Relaxed structures: Mo2P3As

Films of Mo2P3As with (010) faces were cut to different thicknesses. Each has the bulk's composition, and bare surfaces. Indices refer to the conventional cell of the ordered crystal (Cm). The in-plane lattice was held at the bulk's, and all atoms relaxed.

The (010) surface of Mo2P3As (Cm), 4.7 Å film, relaxed in r2SCAN:
18
Lattice="5.0793 0.004 0 -0.1691 11.3602 0 0 0 16.1454" pbc="T T F"
As 1.465 9.991 6.157
P 0.623 1.876 6.419
P 4.088 3.408 6.49
Mo 4.76 5.636 6.561
P 3.1 0.17 6.854
Mo 2.684 7.799 6.922
Mo 0.109 0.096 8.073
Mo 2.506 2.139 8.073
As 1.28 4.424 8.073
P 3.095 5.705 8.073
P 0.535 7.429 8.073
P 4.287 9.138 8.073
Mo 2.684 7.799 9.223
P 3.1 0.17 9.291
Mo 4.76 5.636 9.584
P 0.623 1.876 9.726
P 4.088 3.408 9.655
As 1.465 9.991 9.988

The (010) surface of Mo2P3As (Cm), 4.7 Å film, relaxed in PBEsol:
18
Lattice="5.0328 -0.0003 0 -0.1772 11.2971 0 0 0 16.1454" pbc="T T F"
As 1.41 9.907 6.229
P 0.645 1.862 6.435
P 4.055 3.412 6.516
Mo 4.734 5.648 6.564
P 3.094 0.175 6.827
Mo 2.631 7.715 6.924
Mo 0.137 0.096 8.073
Mo 2.517 2.129 8.073
As 1.227 4.356 8.073
P 3.061 5.631 8.073
P 0.49 7.404 8.073
P 4.193 9.117 8.073
Mo 2.631 7.715 9.221
P 3.094 0.175 9.318
P 4.055 3.412 9.63
Mo 4.734 5.648 9.582
P 0.645 1.862 9.71
As 1.41 9.907 9.916

The (010) surface of Mo2P3As (Cm), 6.3 Å film, relaxed in r2SCAN:
24
Lattice="5.0793 0.004 0 -0.1691 11.3602 0 0 0 17.718" pbc="T T F"
P 3.321 0.323 6.269
P 0.585 1.86 6.412
As 1.529 9.952 6.458
P 4.163 3.463 6.567
Mo 4.84 5.705 6.696
Mo 2.4 7.698 6.779
Mo 2.558 2.042 7.907
As 1.441 4.399 7.985
Mo -0.158 11.348 7.957
P 3.96 8.96 8.054
P 3.128 5.905 8.237
P 0.537 7.5 8.187
P 3.213 0.225 9.481
P 0.622 1.82 9.531
P 4.045 3.28 9.664
As 1.356 10.079 9.733
Mo -0.073 5.668 9.761
Mo 2.474 7.722 9.811
Mo 2.484 2.018 10.939
Mo 4.925 0.025 11.022
P 4.079 9.143 11.151
As 1.613 4.272 11.26
P 0.501 7.54 11.306
P 3.237 6.003 11.449

The (010) surface of Mo2P3As (Cm), 6.3 Å film, relaxed in PBEsol:
24
Lattice="5.0328 -0.0003 0 -0.1772 11.2971 0 0 0 17.718" pbc="T T F"
P 3.325 0.339 6.272
P 0.566 1.837 6.434
As 1.498 9.883 6.509
P 4.101 3.462 6.604
Mo 4.815 5.695 6.699
Mo 2.386 7.636 6.787
Mo 2.541 2.017 7.921
As 1.403 4.331 7.998
Mo -0.156 11.284 7.981
P 3.898 8.937 8.086
P 3.09 5.854 8.23
P 0.522 7.471 8.189
P 3.179 0.205 9.488
P 0.611 1.822 9.529
P 3.986 3.289 9.632
Mo -0.067 5.635 9.737
As 1.314 9.98 9.72
Mo 2.453 7.666 9.797
Mo 2.475 1.988 10.931
Mo 4.903 0.047 11.019
P 4.013 9.11 11.114
As 1.586 4.234 11.209
P 0.477 7.486 11.284
P 3.236 5.987 11.446

The (010) surface of Mo2P3As (Cm), 7.9 Å film, relaxed in r2SCAN:
30
Lattice="5.0793 0.004 0 -0.1691 11.3602 0 0 0 19.2907" pbc="T T F"
P 3.287 0.35 6.39
P 0.621 1.802 6.439
As 1.428 10.03 6.41
P 4.197 3.385 6.625
Mo 4.971 5.572 6.623
Mo 2.31 7.819 6.641
As 1.515 4.39 8.045
P 3.158 5.969 8.005
P 0.492 7.512 8.021
P 3.908 8.967 8.044
Mo 5.076 0.013 8.051
Mo 2.575 2.024 8.055
P 3.235 0.237 9.645
P 0.65 1.809 9.645
P 4.104 3.292 9.645
Mo -0.079 5.696 9.645
Mo 2.435 7.731 9.645
As 1.384 10.059 9.645
Mo 5.076 0.013 11.24
Mo 2.575 2.024 11.236
As 1.515 4.39 11.246
P 3.908 8.967 11.246
P 3.158 5.969 11.286
P 0.492 7.512 11.269
Mo 2.31 7.819 12.649
P 4.197 3.385 12.666
Mo 4.971 5.572 12.668
P 3.287 0.35 12.901
P 0.621 1.802 12.852
As 1.428 10.03 12.881

The (010) surface of Mo2P3As (Cm), 7.9 Å film, relaxed in PBEsol:
30
Lattice="5.0328 -0.0003 0 -0.1772 11.2971 0 0 0 19.2907" pbc="T T F"
P 3.301 0.376 6.364
P 0.598 1.792 6.501
As 1.44 9.96 6.497
P 4.119 3.395 6.644
Mo 4.868 5.589 6.631
Mo 2.346 7.742 6.663
As 1.444 4.327 8.035
P 0.497 7.47 8.04
Mo 0.007 0.001 8.075
Mo 2.561 2.005 8.065
P 3.091 5.906 8.054
P 3.879 8.945 8.059
P 3.208 0.226 9.645
P 0.636 1.798 9.645
P 4.04 3.297 9.645
Mo -0.083 5.652 9.645
Mo 2.431 7.67 9.645
As 1.366 9.964 9.645
Mo 0.007 0.001 11.215
Mo 2.561 2.005 11.226
P 3.091 5.906 11.237
P 3.879 8.945 11.232
As 1.444 4.327 11.255
P 0.497 7.47 11.251
P 4.119 3.395 12.647
Mo 2.346 7.742 12.627
Mo 4.868 5.589 12.659
P 0.598 1.792 12.79
As 1.44 9.96 12.793
P 3.301 0.376 12.927

The (010) surface of Mo2P3As (Cm), 9.4 Å film, relaxed in r2SCAN:
36
Lattice="5.0793 0.004 0 -0.1691 11.3602 0 0 0 20.8634" pbc="T T F"
P 3.323 0.376 6.323
P 0.593 1.812 6.427
As 1.484 10.019 6.467
P 4.174 3.41 6.605
Mo 4.908 5.609 6.617
Mo 2.361 7.795 6.657
Mo 2.563 2.036 8.01
As 1.469 4.392 8.023
P 3.127 5.947 8.048
P 0.511 7.505 8.033
P 3.935 8.969 8.043
Mo -0.167 11.359 8.026
P 3.236 0.26 9.598
P 0.635 1.805 9.592
P 4.076 3.283 9.638
As 1.408 10.064 9.642
Mo 4.984 5.688 9.67
Mo 2.462 7.725 9.69
Mo 5.069 0.008 11.193
Mo 2.546 2.045 11.174
As 1.493 4.383 11.221
P 3.991 8.963 11.225
P 3.151 5.94 11.265
P 0.55 7.485 11.271
P 3.211 0.267 12.815
P 0.596 1.825 12.83
P 4.02 3.289 12.82
Mo -0.082 5.679 12.837
As 1.385 10.072 12.84
Mo 2.478 7.716 12.853
Mo 2.446 2.115 14.207
Mo 4.823 11.289 14.246
P 4.09 9.09 14.258
As 1.569 4.339 14.396
P 0.509 7.492 14.436
P 3.238 6.056 14.54

The (010) surface of Mo2P3As (Cm), 9.4 Å film, relaxed in PBEsol:
36
Lattice="5.0328 -0.0003 0 -0.1772 11.2971 0 0 0 20.8634" pbc="T T F"
P 3.308 0.381 6.335
P 0.589 1.798 6.464
As 1.467 9.944 6.526
Mo 4.862 5.616 6.649
P 4.119 3.414 6.651
Mo 2.357 7.716 6.69
Mo 2.55 2.018 8.03
As 1.43 4.333 8.044
P 3.083 5.895 8.091
P 0.5 7.477 8.072
P 3.882 8.946 8.073
Mo -0.168 11.294 8.05
P 3.204 0.246 9.605
P 0.627 1.799 9.598
P 4.027 3.29 9.641
As 1.375 9.976 9.649
Mo 4.938 5.652 9.68
Mo 2.438 7.675 9.701
Mo 5.027 0.003 11.183
Mo 2.527 2.026 11.162
As 1.464 4.327 11.215
P 3.939 8.938 11.223
P 3.115 5.895 11.258
P 0.538 7.448 11.265
P 3.172 0.247 12.773
P 0.588 1.829 12.791
P 3.971 3.297 12.79
Mo -0.079 5.646 12.813
Mo 2.461 7.667 12.833
As 1.341 9.982 12.82
Mo 2.445 2.067 14.173
P 4.031 9.063 14.212
Mo 4.773 11.265 14.214
As 1.555 4.295 14.338
P 0.5 7.446 14.399
P 3.219 6.029 14.529
